Crystal record: Nb2Sn2Te5SSe2 (Cm)

This crystal was derived from TaSnS3Se (Pm; itself made from SnS2 by substitution) by replacing Ta by Nb, then replacing 83.3% of the S by Te in an ordered pattern.

We optimised the atoms and lattice with plane-wave r2SCAN+rVV10 in VASP, keeping the symmetry. For comparison we relaxed it with rev-vdW-DF2 (VASP).

Computing times, on virtual CPUs of a shared AMD EPYC server
Method | k-points | One run
r2SCAN+rVV10 (VASP) | 5×5×5 | 3.6 min on 16 CPUs
rev-vdW-DF2 (VASP) | 5×5×5 | 2.9 min on 12 CPUs
One run is the wall time to compute the 12-atom cell from scratch, at fixed geometry with those k-points, plus any analysis of its bands, orbitals and charges, which differs between methods.

The formation energy's elemental references include the S8 molecule. The density of states is a broadened average over interpolated bands, and can be 20% or more from the value at the Fermi level itself.

Method | Formation energy (eV/atom) | Volume per atom (Å³) | Density of states within 0.4 eV of E_F (states/eV per atom)
r2SCAN+rVV10 | −0.448 | 28.70 | 0.48
rev-vdW-DF2 | −0.383 | 28.12 | 0.53

It has no band gap in r2SCAN+rVV10, and the states at the Fermi level are mainly Nb d and Te p.

Its r2SCAN+rVV10 energy of mixing from NbSnS3Se and NbSnTe3Se in the Pm structure is +14 meV/atom.

data_Nb2Sn2Te5SSe2
_symmetry_space_group_name_H-M 'Cm'
_symmetry_Int_Tables_number 8
_cell_length_a 12.812
_cell_length_b 7.468
_cell_length_c 9.55
_cell_angle_alpha 90
_cell_angle_beta 131.08
_cell_angle_gamma 90
loop_
_atom_site_label
_atom_site_fract_x
_atom_site_fract_y
_atom_site_fract_z
Te1 0.0161 0.2456 0.8074
Te2 0.4819 0.2612 0.1898
Te3 0.794 0 0.3684
S1 0.3266 0 0.3397
Se1 0.6973 0 0.6712
Se2 0.1869 0 0.6326
Sn1 0.742 0 0.0277
Sn2 0.2525 0 0.9656
Nb1 0.0024 0.2716 0.5002